Relaxed structures: RhCo3

Films of RhCo3 with (110) faces were cut to different thicknesses. Each has the bulk's composition, and bare surfaces. Indices refer to the conventional cell of the ordered crystal (P4/mmm). On the cubic axes of the simpler crystal in which Co and Rh aren't told apart, (110) is of the type {100}. The in-plane lattice was held at the bulk's, and all atoms relaxed.

RhCo3 (P4/mmm), spin-polarized, relaxed in N12 (VASP):
{"group": "P4/mmm", "cell": {"a": 2.565, "c": 6.937}, "sites": [["Co", "1a", 0, 0, 0], ["Co", "2h", 0.5, 0.5, 0.2335], ["Rh", "1b", 0, 0, 0.5]]}

The (110) surface of RhCo3 (P4/mmm), 3.6 Å film, spin-polarized, relaxed in PBEsol (VASP):
8
Lattice="6.9299 0 0 0 3.6151 0 0 0 14.8074" pbc="T T F"
Rh 3.465 1.808 6.485
Co 1.649 0 6.63
Co 5.281 0 6.63
Co 0 1.808 6.586
Co 0 0 8.222
Co 1.649 1.808 8.177
Co 5.281 1.808 8.177
Rh 3.465 0 8.323

The (110) surface of RhCo3 (P4/mmm), 5.4 Å film, spin-polarized, relaxed in PBEsol (VASP):
12
Lattice="6.9299 0 0 0 3.6151 0 0 0 16.6148" pbc="T T F"
Rh 3.465 1.808 6.429
Co 1.591 0 6.586
Co 5.339 0 6.586
Co 0 1.808 6.61
Co 0 0 8.307
Rh 3.465 0 8.307
Co 1.669 1.808 8.307
Co 5.261 1.808 8.307
Co 1.591 0 10.029
Co 5.339 0 10.029
Co 0 1.808 10.005
Rh 3.465 1.808 10.186

The (110) surface of RhCo3 (P4/mmm), 7.2 Å film, spin-polarized, relaxed in PBEsol (VASP):
16
Lattice="6.9299 0 0 0 3.6151 0 0 0 18.4222" pbc="T T F"
Rh 3.465 1.808 6.413
Co 1.577 0 6.628
Co 5.352 0 6.628
Co 0 1.808 6.645
Rh 3.465 0 8.249
Co 1.67 1.808 8.278
Co 5.26 1.808 8.278
Co 0 0 8.371
Co 1.67 0 10.145
Co 5.26 0 10.145
Co 0 1.808 10.051
Rh 3.465 1.808 10.173
Co 0 0 11.777
Co 1.577 1.808 11.794
Co 5.352 1.808 11.794
Rh 3.465 0 12.009
